Relaxed structures: Sb2Te3

In Sb2Te3, one Sb atom in 14 was replaced by Mg or Cd. All runs used one cell of 35 atoms, in which the atoms and the lattice relaxed.

Mg substituting for Sb in Sb2Te3 (R-3m), 1 in 14, relaxed in r2SCAN+D3(BJ) (VASP):
{"group": "R3", "cell": {"a": 11.268, "c": 31.005}, "sites": [["Mg", "3a", 0, 0, 0.252], ["Sb", "3a", 0, 0, 0.4594], ["Sb", "9b", 0.0479, 0.2384, 0.1269], ["Sb", "9b", 0.048, 0.2416, 0.9215], ["Sb", "9b", 0.1426, 0.7166, 0.255], ["Sb", "9b", 0.143, 0.7132, 0.4609], ["Te", "3a", 0, 0, 0.0713], ["Te", "3a", 0, 0, 0.6425], ["Te", "3a", 0, 0, 0.8561], ["Te", "9b", 0.046, 0.237, 0.5234], ["Te", "9b", 0.0467, 0.2325, 0.3063], ["Te", "9b", 0.047, 0.2377, 0.7393], ["Te", "9b", 0.1414, 0.7123, 0.6428], ["Te", "9b", 0.1432, 0.7151, 0.0715], ["Te", "9b", 0.1491, 0.714, 0.8586]]}

Mg substituting for Sb in Sb2Te3 (R-3m), 1 in 14, relaxed in rev-vdW-DF2 (VASP):
{"group": "R3", "cell": {"a": 11.362, "c": 30.59}, "sites": [["Mg", "3a", 0, 0, 0.7468], ["Sb", "3a", 0, 0, 0.5418], ["Sb", "9b", 0.0459, 0.809, 0.207], ["Sb", "9b", 0.0496, 0.8092, 0.4105], ["Sb", "9b", 0.1401, 0.4254, 0.744], ["Sb", "9b", 0.1425, 0.4281, 0.541], ["Te", "3a", 0, 0, 0.1436], ["Te", "3a", 0, 0, 0.3548], ["Te", "3a", 0, 0, 0.9309], ["Te", "9b", 0.0461, 0.8083, 0.0213], ["Te", "9b", 0.0473, 0.8161, 0.808], ["Te", "9b", 0.0477, 0.8097, 0.5978], ["Te", "9b", 0.1425, 0.4295, 0.1432], ["Te", "9b", 0.1427, 0.4293, 0.93], ["Te", "9b", 0.1487, 0.4355, 0.358]]}

Cd substituting for Sb in Sb2Te3 (R-3m), 1 in 14, relaxed in r2SCAN+D3(BJ) (VASP):
{"group": "R3", "cell": {"a": 11.276, "c": 31.106}, "sites": [["Cd", "3a", 0, 0, 0.8859], ["Sb", "3a", 0, 0, 0.6833], ["Sb", "9b", 0.0434, 0.8071, 0.3484], ["Sb", "9b", 0.0498, 0.8103, 0.5554], ["Sb", "9b", 0.1405, 0.4272, 0.8884], ["Sb", "9b", 0.1426, 0.4287, 0.6827], ["Te", "3a", 0, 0, 0.0714], ["Te", "3a", 0, 0, 0.2869], ["Te", "3a", 0, 0, 0.5012], ["Te", "9b", 0.0453, 0.8079, 0.1673], ["Te", "9b", 0.0477, 0.8135, 0.9518], ["Te", "9b", 0.0488, 0.8099, 0.7376], ["Te", "9b", 0.1405, 0.4255, 0.5022], ["Te", "9b", 0.1421, 0.4294, 0.2863], ["Te", "9b", 0.1433, 0.4284, 0.0702]]}

Cd substituting for Sb in Sb2Te3 (R-3m), 1 in 14, relaxed in rev-vdW-DF2 (VASP):
{"group": "R3", "cell": {"a": 11.381, "c": 30.562}, "sites": [["Cd", "3a", 0, 0, 0.7415], ["Sb", "3a", 0, 0, 0.5416], ["Sb", "9b", 0.0436, 0.8066, 0.207], ["Sb", "9b", 0.0495, 0.8103, 0.4112], ["Sb", "9b", 0.1411, 0.4274, 0.7442], ["Sb", "9b", 0.1425, 0.4287, 0.5413], ["Te", "3a", 0, 0, 0.144], ["Te", "3a", 0, 0, 0.3552], ["Te", "3a", 0, 0, 0.9313], ["Te", "9b", 0.046, 0.8081, 0.0216], ["Te", "9b", 0.0474, 0.8139, 0.8089], ["Te", "9b", 0.0482, 0.8102, 0.5978], ["Te", "9b", 0.1411, 0.4263, 0.3565], ["Te", "9b", 0.1422, 0.429, 0.1433], ["Te", "9b", 0.1435, 0.4287, 0.9303]]}
